Relaxed structures: HfTe2

Biaxial strain was applied to HfTe2 in the (0001) plane. Positive strain is tensile. The atoms and the rest of the lattice relaxed, so that the only stress is the imposed one.

HfTe2 (P-3m1), relaxed in PBE+rVV10L (VASP):
{"group": "P-3m1", "cell": {"a": 3.93, "c": 6.727}, "sites": [["Hf", "1a", 0, 0, 0], ["Te", "2d", "1/3", "2/3", 0.2656]]}

HfTe2 (P-3m1), relaxed in rev-vdW-DF2 (CP2K):
{"group": "P-3m1", "cell": {"a": 3.974, "c": 6.818}, "sites": [["Hf", "1a", 0, 0, 0], ["Te", "2d", "1/3", "2/3", 0.2597]]}

HfTe2 (P-3m1), -2% biaxial strain in the (0001) plane, relaxed in PBE+D3(BJ) (our DFT code):
{"group": "P-3m1", "cell": {"a": 3.811, "c": 6.636}, "sites": [["Hf", "1a", 0, 0, 0], ["Te", "2d", "1/3", "2/3", 0.2752]]}

HfTe2 (P-3m1), -2% biaxial strain in the (0001) plane, relaxed in PBE+rVV10L (VASP):
{"group": "P-3m1", "cell": {"a": 3.851, "c": 6.83}, "sites": [["Hf", "1a", 0, 0, 0], ["Te", "2d", "1/3", "2/3", 0.267]]}

HfTe2 (P-3m1), -2% biaxial strain in the (0001) plane, relaxed in rev-vdW-DF2 (CP2K):
{"group": "P-3m1", "cell": {"a": 3.894, "c": 6.913}, "sites": [["Hf", "1a", 0, 0, 0], ["Te", "2d", "1/3", "2/3", 0.2612]]}

HfTe2 (P-3m1), -1% biaxial strain in the (0001) plane, relaxed in PBE+D3(BJ) (our DFT code):
{"group": "P-3m1", "cell": {"a": 3.85, "c": 6.599}, "sites": [["Hf", "1a", 0, 0, 0], ["Te", "2d", "1/3", "2/3", 0.2742]]}

HfTe2 (P-3m1), -1% biaxial strain in the (0001) plane, relaxed in PBE+rVV10L (VASP):
{"group": "P-3m1", "cell": {"a": 3.89, "c": 6.777}, "sites": [["Hf", "1a", 0, 0, 0], ["Te", "2d", "1/3", "2/3", 0.2665]]}

HfTe2 (P-3m1), -1% biaxial strain in the (0001) plane, relaxed in rev-vdW-DF2 (CP2K):
{"group": "P-3m1", "cell": {"a": 3.934, "c": 6.867}, "sites": [["Hf", "1a", 0, 0, 0], ["Te", "2d", "1/3", "2/3", 0.2604]]}

HfTe2 (P-3m1), +1% biaxial strain in the (0001) plane, relaxed in PBE+D3(BJ) (our DFT code):
{"group": "P-3m1", "cell": {"a": 3.927, "c": 6.539}, "sites": [["Hf", "1a", 0, 0, 0], ["Te", "2d", "1/3", "2/3", 0.2714]]}

HfTe2 (P-3m1), +1% biaxial strain in the (0001) plane, relaxed in PBE+rVV10L (VASP):
{"group": "P-3m1", "cell": {"a": 3.969, "c": 6.69}, "sites": [["Hf", "1a", 0, 0, 0], ["Te", "2d", "1/3", "2/3", 0.2643]]}

HfTe2 (P-3m1), +1% biaxial strain in the (0001) plane, relaxed in rev-vdW-DF2 (CP2K):
{"group": "P-3m1", "cell": {"a": 4.013, "c": 6.774}, "sites": [["Hf", "1a", 0, 0, 0], ["Te", "2d", "1/3", "2/3", 0.2588]]}

HfTe2 (P-3m1), +2% biaxial strain in the (0001) plane, relaxed in PBE+D3(BJ) (our DFT code):
{"group": "P-3m1", "cell": {"a": 3.966, "c": 6.508}, "sites": [["Hf", "1a", 0, 0, 0], ["Te", "2d", "1/3", "2/3", 0.2699]]}

HfTe2 (P-3m1), +2% biaxial strain in the (0001) plane, relaxed in PBE+rVV10L (VASP):
{"group": "P-3m1", "cell": {"a": 4.008, "c": 6.657}, "sites": [["Hf", "1a", 0, 0, 0], ["Te", "2d", "1/3", "2/3", 0.2629]]}

HfTe2 (P-3m1), +2% biaxial strain in the (0001) plane, relaxed in r2SCAN+rVV10 (our DFT code):
{"group": "P-3m1", "cell": {"a": 4.053, "c": 6.684}, "sites": [["Hf", "1a", 0, 0, 0], ["Te", "2d", "1/3", "2/3", 0.2558]]}

HfTe2 (P-3m1), +2% biaxial strain in the (0001) plane, relaxed in rev-vdW-DF2 (CP2K):
{"group": "P-3m1", "cell": {"a": 4.053, "c": 6.728}, "sites": [["Hf", "1a", 0, 0, 0], ["Te", "2d", "1/3", "2/3", 0.2581]]}

HfTe2 (P-3m1), +2% biaxial strain in the (0001) plane, other dimensions held, relaxed in PBE+D3(BJ) (our DFT code):
{"group": "P-3m1", "cell": {"a": 3.966, "c": 6.567}, "sites": [["Hf", "1a", 0, 0, 0], ["Te", "2d", "1/3", "2/3", 0.2681]]}

HfTe2 (P-3m1), +2% biaxial strain in the (0001) plane, other dimensions held, relaxed in PBE+rVV10L (VASP):
{"group": "P-3m1", "cell": {"a": 4.008, "c": 6.728}, "sites": [["Hf", "1a", 0, 0, 0], ["Te", "2d", "1/3", "2/3", 0.2605]]}

HfTe2 (P-3m1), +2% biaxial strain in the (0001) plane, other dimensions held, relaxed in rev-vdW-DF2 (CP2K):
{"group": "P-3m1", "cell": {"a": 4.053, "c": 6.818}, "sites": [["Hf", "1a", 0, 0, 0], ["Te", "2d", "1/3", "2/3", 0.2552]]}
